Relaxed structures: Zr2VS4Se2

Hydrostatic pressure was applied to Zr2VS4Se2. The atoms and the lattice relaxed at each pressure.

Zr2VS4Se2 (P3m1), spin-polarized, unstable to distortion according to a learned potential, relaxed in r2SCAN+D3(BJ) (VASP):
{"group": "P3m1", "cell": {"a": 3.495, "c": 19.138}, "sites": [["S", "1a", 0, 0, 0.5927], ["S", "1a", 0, 0, 0.7577], ["S", "1b", "1/3", "2/3", 0.2678], ["S", "1b", "1/3", "2/3", 0.4329], ["Se", "1b", "1/3", "2/3", 0.0804], ["Se", "1b", "1/3", "2/3", 0.9191], ["V", "1a", 0, 0, 0.9998], ["Zr", "1a", 0, 0, 0.3503], ["Zr", "1b", "1/3", "2/3", 0.675]]}

Zr2VS4Se2 (P3m1), at 2 GPa, spin-polarized, relaxed in r2SCAN+D3(BJ) (VASP):
{"group": "P3m1", "cell": {"a": 3.468, "c": 18.416}, "sites": [["S", "1a", 0, 0, 0.5897], ["S", "1a", 0, 0, 0.7611], ["S", "1b", "1/3", "2/3", 0.2641], ["S", "1b", "1/3", "2/3", 0.4357], ["Se", "1b", "1/3", "2/3", 0.0835], ["Se", "1b", "1/3", "2/3", 0.9166], ["V", "1a", 0, 0, 0.0001], ["Zr", "1a", 0, 0, 0.3498], ["Zr", "1b", "1/3", "2/3", 0.6751]]}

Zr2VS4Se2 (P3m1), at 2 GPa, spin-polarized, relaxed in rev-vdW-DF2 (VASP):
{"group": "P3m1", "cell": {"a": 3.462, "c": 18.122}, "sites": [["S", "1a", 0, 0, 0.5879], ["S", "1a", 0, 0, 0.7634], ["S", "1b", "1/3", "2/3", 0.2609], ["S", "1b", "1/3", "2/3", 0.4366], ["Se", "1b", "1/3", "2/3", 0.0858], ["Se", "1b", "1/3", "2/3", 0.9159], ["V", "1a", 0, 0, 0.0013], ["Zr", "1a", 0, 0, 0.3487], ["Zr", "1b", "1/3", "2/3", 0.6752]]}

Zr2VS4Se2 (P3m1), at 4 GPa, spin-polarized, relaxed in r2SCAN+D3(BJ) (VASP):
{"group": "P3m1", "cell": {"a": 3.445, "c": 17.974}, "sites": [["S", "1a", 0, 0, 0.5876], ["S", "1a", 0, 0, 0.7632], ["S", "1b", "1/3", "2/3", 0.2617], ["S", "1b", "1/3", "2/3", 0.4376], ["Se", "1b", "1/3", "2/3", 0.0854], ["Se", "1b", "1/3", "2/3", 0.9151], ["V", "1a", 0, 0, 0.0005], ["Zr", "1a", 0, 0, 0.3495], ["Zr", "1b", "1/3", "2/3", 0.675]]}

Zr2VS4Se2 (P3m1), at 4 GPa, spin-polarized, relaxed in rev-vdW-DF2 (VASP):
{"group": "P3m1", "cell": {"a": 3.439, "c": 17.667}, "sites": [["S", "1a", 0, 0, 0.5856], ["S", "1a", 0, 0, 0.7655], ["S", "1b", "1/3", "2/3", 0.2578], ["S", "1b", "1/3", "2/3", 0.4379], ["Se", "1b", "1/3", "2/3", 0.0881], ["Se", "1b", "1/3", "2/3", 0.9152], ["V", "1a", 0, 0, 0.0027], ["Zr", "1a", 0, 0, 0.3477], ["Zr", "1b", "1/3", "2/3", 0.6751]]}

Zr2VS4Se2 (P3m1), at 6 GPa, spin-polarized, relaxed in r2SCAN+D3(BJ) (VASP):
{"group": "P3m1", "cell": {"a": 3.423, "c": 17.669}, "sites": [["S", "1a", 0, 0, 0.5861], ["S", "1a", 0, 0, 0.7647], ["S", "1b", "1/3", "2/3", 0.26], ["S", "1b", "1/3", "2/3", 0.4389], ["Se", "1b", "1/3", "2/3", 0.0868], ["Se", "1b", "1/3", "2/3", 0.9142], ["V", "1a", 0, 0, 0.0008], ["Zr", "1a", 0, 0, 0.3492], ["Zr", "1b", "1/3", "2/3", 0.6749]]}

Zr2VS4Se2 (P3m1), at 6 GPa, spin-polarized, relaxed in rev-vdW-DF2 (VASP):
{"group": "P3m1", "cell": {"a": 3.42, "c": 17.307}, "sites": [["S", "1a", 0, 0, 0.5838], ["S", "1a", 0, 0, 0.7673], ["S", "1b", "1/3", "2/3", 0.2549], ["S", "1b", "1/3", "2/3", 0.4384], ["Se", "1b", "1/3", "2/3", 0.0901], ["Se", "1b", "1/3", "2/3", 0.9152], ["V", "1a", 0, 0, 0.0043], ["Zr", "1a", 0, 0, 0.3465], ["Zr", "1b", "1/3", "2/3", 0.675]]}
